Relaxed structures: PbCl2

A second layer was laid on a sheet of PbCl2, in different stackings. The atoms and the in-plane lattice relaxed, and the threefold axis kept the layers from sliding.

A sheet of PbCl2, relaxed in rev-vdW-DF2 (VASP):
3
Lattice="4.304 0 0 -2.152 3.7274 0 0 0 16.3544" pbc="T T F"
Cl 2.152 1.242 6.644
Pb 0 2.485 8.177
Cl 0 0 9.711

A sheet of PbCl2, two layers, parallel, Cl over Cl, relaxed in rev-vdW-DF2 (VASP):
6
Lattice="4.2952 0 0 -2.1476 3.7197 0 0 0 22.6626" pbc="T T F"
Cl 0 0 6.423
Pb 2.148 1.24 7.963
Cl 0 2.48 9.502
Cl 0 2.48 13.16
Pb 0 0 14.7
Cl 2.148 1.24 16.24

A sheet of PbCl2, two layers, parallel, Cl over Pb, relaxed in rev-vdW-DF2 (VASP):
6
Lattice="4.3454 0 0 -2.1727 3.7632 0 0 0 21.9626" pbc="T T F"
Cl 0 0 6.673
Pb 2.173 1.254 8.179
Cl 0 2.509 9.669
Cl 2.173 1.254 12.293
Pb 0 2.509 13.783
Cl 0 0 15.29

A sheet of PbCl2, two layers, parallel, Cl over a deeper Cl, relaxed in rev-vdW-DF2 (VASP):
6
Lattice="4.3151 0 0 -2.1576 3.737 0 0 0 21.9626" pbc="T T F"
Cl 0 0 6.574
Pb 2.158 1.246 8.099
Cl 0 2.491 9.621
Cl 0 0 12.341
Pb 2.158 1.246 13.863
Cl 0 2.491 15.389

A sheet of PbCl2, two layers, turned 180°, Cl over Cl, relaxed in rev-vdW-DF2 (VASP):
6
Lattice="4.2948 0 0 -2.1474 3.7194 0 0 0 22.6626" pbc="T T F"
Cl 0 0 6.418
Pb 2.147 1.24 7.958
Cl 0 2.48 9.498
Cl 0 2.48 13.164
Pb 2.147 1.24 14.705
Cl 0 0 16.245
